Relaxed structures: TiMo

Films of TiMo with (100) faces were cut to different thicknesses. Each has the bulk's composition, and bare surfaces. Indices refer to the conventional cell of the ordered crystal (Pmmn). On the cubic axes of the simpler crystal in which Ti and Mo aren't told apart, (100) is of the type {110}. The in-plane lattice was held at the bulk's, and all atoms relaxed.

The (100) surface of TiMo (Pmmn), 4.4 Å film, relaxed in r2SCAN:
16
Lattice="6.3353 0 0 0 9.0171 0 0 0 15.2159" pbc="T T F"
Ti 0 3.283 6.392
Ti 1.647 5.502 6.513
Ti 4.689 5.502 6.513
Ti 0 7.9 6.455
Mo 3.168 3.392 6.658
Mo 3.168 7.817 6.691
Mo 1.654 1.288 6.768
Mo 4.681 1.288 6.768
Mo 1.514 7.729 8.448
Mo 4.822 7.729 8.448
Mo 0 1.2 8.525
Mo 0 5.625 8.558
Ti 1.521 3.515 8.703
Ti 4.814 3.515 8.703
Ti 3.168 1.117 8.761
Ti 3.168 5.734 8.824

The (100) surface of TiMo (Pmmn), 4.4 Å film, relaxed in PBEsol:
16
Lattice="6.2857 0 0 0 8.9419 0 0 0 15.2159" pbc="T T F"
Ti 0 3.254 6.42
Ti 1.646 5.472 6.521
Ti 4.639 5.472 6.521
Ti 0 7.854 6.457
Mo 3.143 3.358 6.69
Mo 3.143 7.783 6.676
Mo 1.638 1.25 6.761
Mo 4.647 1.25 6.761
Mo 0 1.159 8.54
Mo 0 5.584 8.526
Mo 1.505 7.692 8.455
Mo 4.781 7.692 8.455
Ti 1.497 3.47 8.695
Ti 4.789 3.47 8.695
Ti 3.143 1.088 8.759
Ti 3.143 5.688 8.796

The (100) surface of TiMo (Pmmn), 6.6 Å film, relaxed in r2SCAN:
24
Lattice="6.3353 0 0 0 9.0171 0 0 0 17.4319" pbc="T T F"
Ti 0 3.154 6.369
Mo 1.573 1.177 6.519
Mo 4.763 1.177 6.519
Ti 0 7.997 6.473
Mo 3.168 3.164 6.563
Ti 1.601 5.555 6.555
Ti 4.734 5.555 6.555
Mo 3.168 8.027 6.719
Mo 0 1.108 8.716
Ti 3.168 1.141 8.716
Ti 1.567 3.411 8.716
Ti 4.768 3.411 8.716
Mo 0 5.699 8.716
Ti 3.168 5.727 8.716
Mo 1.562 7.908 8.716
Mo 4.773 7.908 8.716
Mo 3.168 8.027 10.712
Mo 1.573 1.177 10.913
Mo 4.763 1.177 10.913
Mo 3.168 3.164 10.869
Ti 1.601 5.555 10.877
Ti 4.734 5.555 10.877
Ti 0 7.997 10.958
Ti 0 3.154 11.063

The (100) surface of TiMo (Pmmn), 6.6 Å film, relaxed in PBEsol:
24
Lattice="6.2857 0 0 0 8.9419 0 0 0 17.4319" pbc="T T F"
Ti 0 3.143 6.396
Mo 1.558 1.162 6.538
Mo 4.727 1.162 6.538
Ti 0 7.92 6.49
Mo 3.143 3.164 6.59
Ti 1.603 5.512 6.572
Ti 4.683 5.512 6.572
Mo 3.143 7.964 6.721
Mo 0 1.096 8.716
Ti 3.143 1.129 8.716
Ti 1.553 3.375 8.716
Ti 4.733 3.375 8.716
Mo 0 5.639 8.716
Ti 3.143 5.659 8.716
Mo 1.548 7.837 8.716
Mo 4.738 7.837 8.716
Mo 3.143 7.964 10.711
Mo 3.143 3.164 10.842
Mo 1.558 1.162 10.894
Mo 4.727 1.162 10.894
Ti 1.603 5.512 10.86
Ti 4.683 5.512 10.86
Ti 0 7.92 10.942
Ti 0 3.143 11.036

The (100) surface of TiMo (Pmmn), 8.9 Å film, relaxed in r2SCAN:
32
Lattice="6.3353 0 0 0 9.0171 0 0 0 19.6478" pbc="T T F"
Ti 0 3.154 6.387
Ti 1.6 5.548 6.521
Ti 4.735 5.548 6.521
Ti 0 8.038 6.496
Mo 1.578 1.19 6.585
Mo 4.757 1.19 6.585
Mo 3.168 3.196 6.604
Mo 3.168 8.01 6.737
Mo 0 5.705 8.636
Mo 0 1.111 8.74
Ti 3.168 1.117 8.744
Ti 1.592 3.435 8.697
Ti 4.743 3.435 8.697
Ti 3.168 5.759 8.677
Mo 1.571 7.892 8.686
Mo 4.764 7.892 8.686
Ti 0 7.9 10.904
Mo 3.168 7.906 10.908
Mo 1.596 1.125 10.962
Mo 4.739 1.125 10.962
Ti 0 3.258 10.971
Mo 3.168 3.313 11.011
Ti 1.576 5.582 10.951
Ti 4.76 5.582 10.951
Mo 0 1.007 12.911
Mo 0 5.821 13.044
Ti 1.567 3.469 13.127
Ti 4.768 3.469 13.127
Mo 1.589 7.827 13.063
Mo 4.746 7.827 13.063
Ti 3.168 0.979 13.152
Ti 3.168 5.863 13.261

The (100) surface of TiMo (Pmmn), 8.9 Å film, relaxed in PBEsol:
32
Lattice="6.2857 0 0 0 8.9419 0 0 0 19.6478" pbc="T T F"
Ti 0 3.142 6.423
Ti 1.597 5.518 6.546
Ti 4.689 5.518 6.546
Ti 0 7.97 6.522
Mo 1.569 1.178 6.613
Mo 4.717 1.178 6.613
Mo 3.143 3.198 6.646
Mo 3.143 7.941 6.742
Mo 0 5.652 8.642
Ti 1.579 3.401 8.718
Ti 4.707 3.401 8.718
Ti 3.143 5.689 8.679
Mo 1.559 7.827 8.694
Mo 4.727 7.827 8.694
Mo 0 1.102 8.752
Ti 3.143 1.11 8.753
Ti 1.564 5.541 10.93
Ti 4.722 5.541 10.93
Ti 0 7.832 10.895
Mo 3.143 7.839 10.896
Mo 1.584 1.115 10.954
Mo 4.702 1.115 10.954
Ti 0 3.253 10.969
Mo 3.143 3.29 11.006
Mo 0 1.001 12.906
Mo 0 5.744 13.002
Mo 1.574 7.764 13.035
Mo 4.712 7.764 13.035
Ti 3.143 0.972 13.126
Ti 1.546 3.424 13.101
Ti 4.74 3.424 13.101
Ti 3.143 5.799 13.225

The (100) surface of TiMo (Pmmn), 11.1 Å film, relaxed in r2SCAN:
40
Lattice="6.3353 0 0 0 9.0171 0 0 0 21.8638" pbc="T T F"
Ti 0 3.139 6.326
Mo 1.582 1.172 6.546
Mo 4.753 1.172 6.546
Ti 1.634 5.554 6.516
Ti 4.701 5.554 6.516
Ti 0 8.03 6.469
Mo 3.168 3.18 6.551
Mo 3.168 8.001 6.744
Ti 1.581 3.435 8.642
Ti 4.755 3.435 8.642
Mo 0 5.7 8.637
Mo 0 1.101 8.732
Ti 3.168 1.121 8.734
Ti 3.168 5.761 8.721
Mo 1.567 7.89 8.697
Mo 4.768 7.89 8.697
Mo 1.591 1.148 10.932
Mo 4.744 1.148 10.932
Ti 0 3.201 10.932
Mo 3.168 3.295 10.932
Ti 1.503 5.552 10.932
Ti 4.832 5.552 10.932
Ti 0 7.942 10.932
Mo 3.168 7.949 10.932
Mo 0 1.101 13.132
Ti 3.168 1.121 13.13
Ti 3.168 5.761 13.143
Ti 1.581 3.435 13.222
Ti 4.755 3.435 13.222
Mo 0 5.7 13.227
Mo 1.567 7.89 13.167
Mo 4.768 7.89 13.167
Mo 3.168 8.001 15.119
Mo 1.582 1.172 15.318
Mo 4.753 1.172 15.318
Mo 3.168 3.18 15.312
Ti 1.634 5.554 15.347
Ti 4.701 5.554 15.347
Ti 0 8.03 15.394
Ti 0 3.139 15.538

The (100) surface of TiMo (Pmmn), 11.1 Å film, relaxed in PBEsol:
40
Lattice="6.2857 0 0 0 8.9419 0 0 0 21.8638" pbc="T T F"
Ti 0 3.13 6.385
Ti 0 7.955 6.511
Mo 1.572 1.156 6.588
Mo 4.714 1.156 6.588
Mo 3.143 3.175 6.607
Ti 1.621 5.523 6.558
Ti 4.665 5.523 6.558
Mo 3.143 7.929 6.758
Ti 1.572 3.397 8.675
Ti 4.713 3.397 8.675
Mo 0 5.644 8.658
Ti 3.143 5.69 8.732
Mo 1.556 7.821 8.717
Mo 4.729 7.821 8.717
Mo 0 1.09 8.753
Ti 3.143 1.108 8.755
Mo 1.575 1.135 10.932
Mo 4.711 1.135 10.932
Ti 0 3.202 10.932
Mo 3.143 3.285 10.932
Ti 1.497 5.514 10.932
Ti 4.789 5.514 10.932
Ti 0 7.866 10.932
Mo 3.143 7.876 10.932
Mo 0 1.09 13.111
Ti 3.143 1.108 13.109
Ti 3.143 5.69 13.132
Mo 1.556 7.821 13.146
Mo 4.729 7.821 13.146
Ti 1.572 3.397 13.189
Ti 4.713 3.397 13.189
Mo 0 5.644 13.206
Mo 3.143 7.929 15.106
Mo 1.572 1.156 15.276
Mo 4.714 1.156 15.276
Mo 3.143 3.175 15.256
Ti 1.621 5.523 15.306
Ti 4.665 5.523 15.306
Ti 0 7.955 15.353
Ti 0 3.13 15.478
